Mn3Co4Ge2 (P-3m1)

Mn3Co4Ge2 was modelled from Fe3Co4Ge2 (P-3m1) by replacing Fe by Mn.

The DFT code relaxed the cell in PBEsol, with the DFT code's soft PAW datasets, plane waves to 420 eV, Gaussian smearing of 0.1 eV. A copy was also relaxed with the hybrid HSE06 and the machine-learned potential PET-OMat-S.

Computing times, on virtual CPUs of a shared Intel Xeon server
Method | k-points | One run
PBEsol | 9×9×4 | 57 s on 1 CPU
r2SCAN | 9×9×4 | 92 s on 1 CPU
HSE06 | 9×9×4 | 72 s on 16 CPUs
HISS | 9×9×4 | 1.8 min on 16 CPUs
PET-OMat-S | n/a | under 1 s on 1 CPU
PBEsol+DMFT (w2dynamics) | 14×14×6 | not given
One run is the wall time to compute the 9-atom cell from scratch, at fixed geometry with those k-points, plus any analysis of its bands, orbitals and charges, which differs between methods. DMFT's k-points and times are for primitive cells, which can have fewer atoms, and one run covers its bands and all the iterations of its loop.

The formation energy's elemental references include antiferromagnetic fcc Mn. HSE06 tends to make a metal's bands too wide and its moments too large, so a GGA is often nearer to measurement. The density of states is a broadened average over interpolated bands, and can be 20% or more from the value at the Fermi level itself. Bulk Mn3Co4Ge2 was computed with parallel spins. At its relaxed geometry under PBEsol, the lower of two antiparallel starts ends within 15 meV per magnetic atom, so the true order is left open.

The crystal is trigonal (P-3m1). Its primitive cell in fractional coordinates:
a, b, c = 3.988, 3.988, 7.406 Å; α, β, γ = 90°, 90°, 120°
Mn 0 0 0
Mn 0.3333 0.6667 0.4379
Mn 0.6667 0.3333 0.5621
Co 0 0 0.3346
Co 0 0 0.6654
Co 0.3333 0.6667 0.1087
Co 0.6667 0.3333 0.8913
Ge 0.3333 0.6667 0.7779
Ge 0.6667 0.3333 0.2221

At 0 K, PBEsol finds no imaginary vibration at the zone centre.

Formation energy (eV/atom): PBEsol gives −0.174, PET-OMat-S gives −0.169
Spin moment per atom (μB): PBEsol gives 1.39, HSE06 gives 1.93
Volume per atom (Å³): PBEsol gives 11.34, PET-OMat-S gives 11.86
Bulk modulus (GPa): PBEsol gives 206, PET-OMat-S gives 162
Density of states at E_F (states/eV per atom): PBEsol gives 0.52, HSE06 gives 0.23
Shear modulus (GPa): PBEsol gives 90, PET-OMat-S gives 75

It has no band gap in PBEsol, and the states at the Fermi level are mainly Mn d and Co d. It has none in HSE06 or HISS either. Dynamical mean-field theory (PBEsol+DMFT in w2dynamics; U = 7.3 eV and J = 0.88 eV on Co d; U = 6 eV and J = 0.76 eV on Mn d) describes the paramagnet at 600 K. Such results depend on U and J. The paramagnet is a bad metal, in which d electrons of Mn scatter too strongly to form quasiparticles, so it has no mass enhancement. It has unscreened d moments of up to 3.3 μB.